Relaxed structures: Sb2OS2

In a sheet of Sb2OS2, a fraction x of the Sb atoms was replaced by Bi. Every composition used one cell of 10 atoms with 4 of these sites, and the atoms and the in-plane lattice relaxed.

A sheet of BiSb3O2S4, relaxed in r2SCAN (VASP):
10
Lattice="0 4.1025 0 -10.2568 -0.0001 0 0 0 16.3628" pbc="T T F"
S -6.99 0 6.594
Sb -8.745 2.051 6.79
S -0.509 0 7.203
Bi -3.205 2.051 7.523
O -3.864 0 8.026
O -5.258 2.051 8.281
Sb -5.726 0 8.765
S -8.599 2.051 9.19
Sb -0.281 0 9.619
S -2.058 2.051 9.824

A sheet of BiSb3O2S4, relaxed in PBEsol (Quantum ESPRESSO):
10
Lattice="0 4.0775 0 -10.1255 -0.0001 0 0 0 16.3628" pbc="T T F"
S -6.932 0 6.496
Sb -8.669 2.039 6.76
S -0.541 0 7.222
Bi -3.106 2.039 7.589
O -3.791 0 8.111
O -5.227 2.039 8.214
Sb -5.727 0 8.708
S -8.44 2.039 9.162
Sb -0.233 0 9.639
S -1.99 2.039 9.913

A sheet of BiSbOS2, relaxed in r2SCAN (VASP):
10
Lattice="0 4.1407 0 -10.3143 -0.0001 0 0 0 16.4597" pbc="T T F"
S -7.03 0 6.595
Sb -8.8 2.07 6.797
S -0.429 0 7.138
Sb -3.34 2.07 7.671
O -3.816 0 8.105
O -5.205 2.07 8.391
Bi -5.854 0 8.874
S -8.554 2.07 9.223
Bi -0.316 0 9.626
S -2.146 2.07 9.88

A sheet of BiSbOS2, relaxed in PBEsol (Quantum ESPRESSO):
10
Lattice="0 4.1195 0 -10.1638 -0.0001 0 0 0 16.4597" pbc="T T F"
S -6.965 0 6.513
Sb -8.716 2.06 6.78
S -0.476 0 7.16
Sb -3.217 2.06 7.721
O -3.723 0 8.156
O -5.146 2.06 8.323
Bi -5.822 0 8.814
S -8.391 2.06 9.205
Bi -0.28 0 9.655
S -2.089 2.06 9.973

A sheet of Bi3SbO2S4, relaxed in r2SCAN (VASP):
10
Lattice="0 4.1806 0 -10.3515 -0.0001 0 0 0 16.5565" pbc="T T F"
S -6.986 0 6.64
Bi -8.805 2.09 6.904
S -0.532 0 7.207
Bi -3.252 2.09 7.648
O -3.908 0 8.066
O -5.288 2.09 8.397
Sb -5.756 0 8.82
S -8.657 2.09 9.403
Bi -0.313 0 9.724
S -2.157 2.09 9.972

A sheet of Bi3SbO2S4, relaxed in PBEsol (Quantum ESPRESSO):
10
Lattice="0 4.1613 0 -10.1923 -0.0001 0 0 0 16.5565" pbc="T T F"
S -6.906 0 6.555
Bi -8.701 2.081 6.882
S -0.567 0 7.22
Bi -3.146 2.081 7.702
O -3.829 0 8.114
O -5.237 2.081 8.358
Sb -5.734 0 8.774
S -8.471 2.081 9.386
Bi -0.269 0 9.74
S -2.091 2.081 10.052

A sheet of Bi2OS2, relaxed in r2SCAN (VASP):
10
Lattice="0 4.2371 0 -10.3715 -0.0001 0 0 0 16.6413" pbc="T T F"
S -7.052 0 6.609
Bi -8.839 2.118 6.901
S -0.517 0 7.234
Bi -3.28 2.119 7.725
O -3.863 0 8.174
O -5.285 2.118 8.468
Bi -5.868 0 8.916
S -8.631 2.118 9.407
Bi -0.309 0 9.74
S -2.096 2.119 10.032

A sheet of Bi2OS2, relaxed in PBEsol (Quantum ESPRESSO):
10
Lattice="0 4.2028 0 -10.2512 -0.0001 0 0 0 16.6413" pbc="T T F"
S -7.007 0 6.522
Bi -8.776 2.101 6.88
S -0.555 0 7.251
Bi -3.18 2.101 7.785
O -3.789 0 8.251
O -5.254 2.101 8.39
Bi -5.863 0 8.856
S -8.487 2.101 9.39
Bi -0.266 0 9.761
S -2.035 2.101 10.119
